Crystal record: PtNi3Ge4 (Cmmm)

This crystal was built from PtNi3Al4 (Cmmm; itself made from NiAl by substitution) by replacing Al by Ge.

Method
VASP relaxed the cell in PBEsol, with PBE PAW potentials (Ni, Ge_d, Pt), a 500 eV cutoff, Gaussian smearing of 0.1 eV. That geometry also served for LAK (VASP).

Computing times, on virtual CPUs of a shared server
Method | k-points | One run
PBEsol (VASP) | 7×7×12 | 2.7 min on 2 CPUs
LAK (VASP) | 7×7×12 | 5.2 min on 4 CPUs
One run is the wall time to compute the 8-atom cell from scratch, at fixed geometry with those k-points, plus any analysis of its bands, orbitals and charges, which differs between methods.

A machine-learned potential finds that this structure, once disturbed, distorts and gains at least 135 meV per atom. The density of states is a broadened average over interpolated bands, and can be 20% or more from the value at the Fermi level itself. The properties listed below are for a state with no moment on Ni.

Properties
Method | Formation energy (eV/atom) | Volume per atom (Å³) | Density of states at E_F (states/eV per atom)
PBEsol | −0.120 | 13.35 | 0.50
LAK | n/a | n/a | 0.43

It has no band gap in PBEsol. The machine-learned potential SevenNet-0 has no result, as it relaxes the crystal to another structure.

Stability
At 0 K, local-orbital PBEsol in the program SIESTA finds it unstable, with imaginary vibration at the zone centre (down to 61i cm⁻¹).

Structure
The crystal is orthorhombic (Cmmm). Its primitive cell in extended XYZ format, in Å:
8
Lattice="2.9423 -5.9214 0 2.9423 5.9214 0 0 0 3.0658" pbc="T T T"
Ge 4.324 -1.542 1.533
Ge 1.56 -1.542 1.533
Ge 4.324 1.542 1.533
Ge 1.56 1.542 1.533
Ni 2.942 -3.064 0
Ni 2.942 3.064 0
Ni 2.942 0 0
Pt 0 0 0